Trigonal Ga7P2As5 from first principles

This crystal was modelled from In7P2As5 (R3m; itself made from InAs by substitution) by replacing In by Ga.

Structure relaxed by PBE in the program VASP. Relaxed separately: the machine-learned potential PET-OMat-S.

Computing times, on virtual CPUs of a shared server
Method | k-points | One run
PBE (VASP) | 8×8×8 | 2.7 min on 8 CPUs
PET-OMat-S | n/a | under 1 s on 1 CPU
One run is the wall time to compute the 14-atom cell from scratch, at fixed geometry with those k-points, plus any analysis of its bands, orbitals and charges, which differs between methods.

The formation energy's elemental references include orthorhombic P.

The crystal is trigonal (R3m). Its primitive cell in extended XYZ format, in Å:
14
Lattice="-4.0147 0 0 2.0073 -3.4768 0 2.0073 1.1589 22.9502" pbc="T T T"
P 0 0 0.015
P 0 0 9.82
As 0 0 19.727
As 2.007 -1.159 16.394
As 0 -2.318 13.061
As -2.007 -1.159 6.583
As 0 -2.318 3.254
Ga 0 0 22.216
Ga 2.007 -1.159 18.879
Ga 0 -2.318 15.545
Ga 0 0 12.209
Ga -2.007 -1.159 9.071
Ga 0 -2.318 5.736
Ga 0 0 2.403

Band gap (eV): PBE gives 0.45
Formation energy (eV/atom): PBE gives −0.361, PET-OMat-S gives −0.349
Volume per atom (Å³): PBE gives 22.88, PET-OMat-S gives 22.95
Bulk modulus (GPa): PET-OMat-S gives 63
Harmonic-mean electron mass (m_e): PBE gives 0.033
Harmonic-mean hole mass (m_e): PBE gives 0.08

In PBE the gap is direct; the valence edge is mainly As p; the conduction edge is mainly Ga s and As s. Local-orbital LDA in the program CP2K disagrees on the band gap, giving 0.70 eV.

The measured band gap is 1.76 eV (quoted by Mondal et al., 2023; on samples of about this composition whose sites are disordered), while PBE gives 0.45 eV.

At 0 K, PET-OMat-S finds no imaginary vibration in a supercell of 56 atoms.